Computed properties of Zr2SnGeSe8 (Cm)

This crystal was modelled from Sn3GeSe8 (C2/m; itself made from SnSe2 by substitution) by replacing 66.7% of the Sn by Zr in an ordered pattern.

We optimised the atoms and lattice with plane-wave PBE+D3(BJ) in GPAW, keeping the symmetry. We then ran r2SCAN+rVV10 (VASP) on the result.

Computing times, on virtual CPUs of a shared server
Method | k-points | One run
PBE+D3(BJ) (GPAW) | 8×5×8 | 8.5 min on 8 CPUs
r2SCAN+rVV10 (VASP) | 8×5×8 | not given
One run is the wall time to compute the 12-atom cell from scratch, at fixed geometry with those k-points, plus any analysis of its bands, orbitals and charges, which differs between methods.

The density of states is a broadened average over interpolated bands, and can be 20% or more from the value at the Fermi level itself.

Property | PBE+D3(BJ) | r2SCAN+rVV10
Formation energy (eV/atom) | −0.747 | n/a
Volume per atom (Å³) | 24.44 | n/a
Density of states within 0.4 eV of E_F (states/eV per atom) | 0.27 | 0.21

It has no band gap in PBE+D3(BJ), and the states at the Fermi level are mainly Se p.

data_Zr2SnGeSe8
_symmetry_space_group_name_H-M 'Cm'
_symmetry_Int_Tables_number 8
_cell_length_a 24.559
_cell_length_b 3.677
_cell_length_c 6.681
_cell_angle_alpha 90
_cell_angle_beta 103.56
_cell_angle_gamma 90
loop_
_atom_site_label
_atom_site_fract_x
_atom_site_fract_y
_atom_site_fract_z
Ge1 0.012 0 0.0596
Se1 0.8181 0 0.1326
Se2 0.4421 0 0.0996
Se3 0.315 0 0.6294
Se4 0.9282 0 0.5925
Se5 0.0674 0 0.4165
Se6 0.6824 0 0.3354
Se7 0.5629 0 0.896
Se8 0.1807 0 0.8575
Zr1 0.4931 0 0.5095
Zr2 0.2518 0 0.2391
Sn1 0.7463 0 0.7322